Relaxed structures: Cs3Au2Br

Films of Cs3Au2Br with (110) faces were cut to different thicknesses. Each has the bulk's composition, and bare surfaces. Indices refer to the conventional cell of the ordered crystal (P4/mmm). The in-plane lattice was held at the bulk's, and all atoms relaxed.

The (110) surface of Cs3Au2Br (P4/mmm), 5.9 Å film, relaxed in HSE06 (VASP):
12
Lattice="13.206 0 0 0 6.182 0 0 0 15.9684" pbc="T T F"
Cs 0 3.091 6.42
Br 6.603 0 6.485
Cs 4.452 3.091 6.497
Cs 8.754 3.091 6.497
Au 2.175 0 6.608
Au 11.03 0 6.608
Au 2.175 3.091 9.361
Au 11.03 3.091 9.361
Cs 0 0 9.549
Cs 4.452 0 9.471
Cs 8.754 0 9.471
Br 6.603 3.091 9.484

The (110) surface of Cs3Au2Br (P4/mmm), 5.9 Å film, relaxed in PBEsol (VASP):
12
Lattice="12.631 0 0 0 5.9372 0 0 0 15.9684" pbc="T T F"
Cs 0 2.969 6.303
Br 6.316 0 6.496
Cs 4.229 2.969 6.5
Cs 8.402 2.969 6.5
Au 1.991 0 6.871
Au 10.64 0 6.871
Au 1.991 2.969 9.097
Au 10.64 2.969 9.097
Cs 4.229 0 9.468
Cs 8.402 0 9.468
Br 6.316 2.969 9.472
Cs 0 0 9.666

The (110) surface of Cs3Au2Br (P4/mmm), 5.9 Å film, relaxed in r2SCAN (VASP):
12
Lattice="12.9385 0 0 0 6.0725 0 0 0 15.9684" pbc="T T F"
Cs 0 3.036 6.37
Br 6.469 0 6.47
Cs 4.334 3.036 6.485
Cs 8.605 3.036 6.485
Au 2.094 0 6.709
Au 10.844 0 6.709
Au 2.094 3.036 9.26
Au 10.844 3.036 9.26
Cs 4.334 0 9.483
Cs 8.605 0 9.483
Br 6.469 3.036 9.498
Cs 0 0 9.599

The (110) surface of Cs3Au2Br (P4/mmm), 8.9 Å film, relaxed in HSE06 (VASP):
18
Lattice="13.206 0 0 0 6.182 0 0 0 18.9368" pbc="T T F"
Br 6.603 0 6.399
Cs 0 3.091 6.402
Cs 4.448 3.091 6.441
Cs 8.758 3.091 6.441
Au 2.177 0 6.465
Au 11.029 0 6.465
Cs 0 0 9.468
Cs 4.442 0 9.468
Cs 8.764 0 9.468
Au 2.193 3.091 9.468
Br 6.603 3.091 9.468
Au 11.013 3.091 9.468
Au 2.177 0 12.472
Br 6.603 0 12.537
Au 11.029 0 12.472
Cs 0 3.091 12.534
Cs 4.448 3.091 12.496
Cs 8.758 3.091 12.496

The (110) surface of Cs3Au2Br (P4/mmm), 8.9 Å film, relaxed in PBEsol (VASP):
18
Lattice="12.631 0 0 0 5.9372 0 0 0 18.9368" pbc="T T F"
Br 6.316 0 6.434
Cs 0 2.969 6.523
Cs 4.207 2.969 6.519
Cs 8.424 2.969 6.519
Au 2.04 0 6.647
Au 10.591 0 6.647
Cs 0 0 9.468
Cs 4.223 0 9.468
Cs 8.408 0 9.468
Au 2.074 2.969 9.468
Br 6.316 2.969 9.468
Au 10.557 2.969 9.468
Au 2.04 0 12.29
Au 10.591 0 12.29
Cs 0 2.969 12.413
Cs 4.207 2.969 12.418
Cs 8.424 2.969 12.418
Br 6.316 0 12.502

The (110) surface of Cs3Au2Br (P4/mmm), 8.9 Å film, relaxed in r2SCAN (VASP):
18
Lattice="12.9385 0 0 0 6.0725 0 0 0 18.9368" pbc="T T F"
Br 6.469 0 6.389
Cs 0 3.036 6.454
Cs 4.32 3.036 6.458
Cs 8.618 3.036 6.458
Au 2.108 0 6.55
Au 10.83 0 6.55
Cs 0 0 9.468
Cs 4.333 0 9.468
Cs 8.606 0 9.468
Au 2.14 3.036 9.468
Br 6.469 3.036 9.468
Au 10.799 3.036 9.468
Au 2.108 0 12.387
Au 10.83 0 12.387
Br 6.469 0 12.547
Cs 0 3.036 12.483
Cs 4.32 3.036 12.479
Cs 8.618 3.036 12.479

The (110) surface of Cs3Au2Br (P4/mmm), 11.9 Å film, relaxed in HSE06 (VASP):
24
Lattice="13.206 0 0 0 6.182 0 0 0 21.9051" pbc="T T F"
Br 6.603 0 6.34
Cs 0 3.091 6.328
Au 2.171 0 6.438
Au 11.035 0 6.438
Cs 4.45 3.091 6.369
Cs 8.756 3.091 6.369
Au 2.194 3.091 9.346
Au 11.012 3.091 9.346
Cs 0 0 9.438
Cs 4.443 0 9.406
Cs 8.763 0 9.406
Br 6.603 3.091 9.382
Br 6.603 0 12.523
Cs 0 3.091 12.468
Cs 4.443 3.091 12.499
Cs 8.763 3.091 12.499
Au 2.194 0 12.559
Au 11.012 0 12.559
Cs 4.45 0 15.536
Cs 8.756 0 15.536
Au 2.171 3.091 15.467
Au 11.035 3.091 15.467
Cs 0 0 15.577
Br 6.603 3.091 15.565

The (110) surface of Cs3Au2Br (P4/mmm), 11.9 Å film, relaxed in PBEsol (VASP):
24
Lattice="12.631 0 0 0 5.9372 0 0 0 21.9051" pbc="T T F"
Br 6.316 0 6.438
Cs 0 2.969 6.451
Cs 4.212 2.969 6.486
Cs 8.419 2.969 6.486
Au 2 0 6.759
Au 10.631 0 6.759
Au 2.071 2.969 9.313
Au 10.56 2.969 9.313
Br 6.316 2.969 9.408
Cs 4.213 0 9.488
Cs 8.418 0 9.488
Cs 0 0 9.598
Cs 0 2.969 12.307
Cs 4.213 2.969 12.417
Cs 8.418 2.969 12.417
Br 6.316 0 12.497
Au 2.071 0 12.592
Au 10.56 0 12.592
Au 2 2.969 15.147
Au 10.631 2.969 15.147
Cs 4.212 0 15.419
Cs 8.419 0 15.419
Cs 0 0 15.454
Br 6.316 2.969 15.467

The (110) surface of Cs3Au2Br (P4/mmm), 11.9 Å film, relaxed in r2SCAN (VASP):
24
Lattice="12.9385 0 0 0 6.0725 0 0 0 21.9051" pbc="T T F"
Br 6.469 0 6.353
Cs 0 3.036 6.389
Cs 4.323 3.036 6.399
Cs 8.616 3.036 6.399
Au 2.09 0 6.577
Au 10.848 0 6.577
Au 2.136 3.036 9.346
Au 10.803 3.036 9.346
Cs 4.326 0 9.44
Cs 8.613 0 9.44
Br 6.469 3.036 9.389
Cs 0 0 9.511
Cs 0 3.036 12.394
Br 6.469 0 12.516
Cs 4.326 3.036 12.465
Cs 8.613 3.036 12.465
Au 2.136 0 12.559
Au 10.803 0 12.559
Au 2.09 3.036 15.329
Au 10.848 3.036 15.329
Cs 0 0 15.516
Cs 4.323 0 15.506
Cs 8.616 0 15.506
Br 6.469 3.036 15.552
